Computed properties of Cs2AgF5 (P4/mmm)

The starting structure is a calculated one, made by putting other elements into a structure from the Materials Project or the Crystallography Open Database and relaxing it with the learned potential PET-OMat. Relaxed with r2SCAN (VASP) in place of r2SCAN (our DFT code), this cell has proportions that differ by 2%, so its geometry is uncertain.

r2SCAN: meta-GGA DFT (our DFT code), gave the structure
HSE06: hybrid DFT (our DFT code), relaxed for itself
PBEsol: plane-wave DFT (our DFT code), relaxed for itself
PET-MAD-S 1.6: machine-learned potential, relaxed for itself

Computing times, on virtual CPUs of a shared AMD EPYC server
Method | k-points | One run
r2SCAN (our DFT code) | 6×6×9 | 52 s on 1 CPU
r2SCAN (VASP) | 6×6×9 | not given
PBEsol (our DFT code) | 6×6×9 | 39 s on 1 CPU
r2SCAN+D3(BJ) (GPAW) | 6×6×9 | not given
TASK (VASP) | 6×6×9 | not given
HSE06 (our DFT code) | 6×6×9 | 30 s on 8 CPUs
HSE12s (our DFT code) | 6×6×9 | 31 s on 8 CPUs
PET-MAD-S 1.6 | n/a | under 1 s on 1 CPU
One run is the wall time to compute the 8-atom cell from scratch, at fixed geometry with those k-points, plus any analysis of its bands, orbitals and charges, which differs between methods.

Tetragonal, P4/mmm (No. 123), with a = 6.166 Å, c = 4.700 Å
F 1b (0, 0, 1/2), 4j (0.225, 0.225, 0)
Ag 1a (0, 0, 0)
Cs 2e (0, 1/2, 1/2)

Ag has 6 F at 1.96 to 2.35 Å.

At 0 K, r2SCAN finds no imaginary vibration at the zone centre.

Property | Method and value
Band gap (eV) | r2SCAN gives 0.00, HSE06 gives 1.74, PBEsol gives 0.00
Formation energy (eV/atom) | r2SCAN gives −2.168, HSE06 gives −1.988, PBEsol gives −1.989, PET-MAD-S 1.6 gives −2.179
Volume per atom (Å³) | r2SCAN gives 22.34, HSE06 gives 23.36, PBEsol gives 22.00, PET-MAD-S 1.6 gives 22.14
Bulk modulus (GPa) | HSE06 gives 16, PBEsol gives 19, PET-MAD-S 1.6 gives 19
Shear modulus (GPa) | HSE06 gives 7, PBEsol gives 8, PET-MAD-S 1.6 gives 9
Debye temperature from elasticity (K) | HSE06 gives 156, PBEsol gives 160, PET-MAD-S 1.6 gives 168

It has no band gap in r2SCAN. Local-orbital LDA in the program SIESTA disagrees on the volume per atom, giving 19.87 Å³. The hybrid HSE12s in our DFT code disagrees on the band gap, giving 2.30 eV.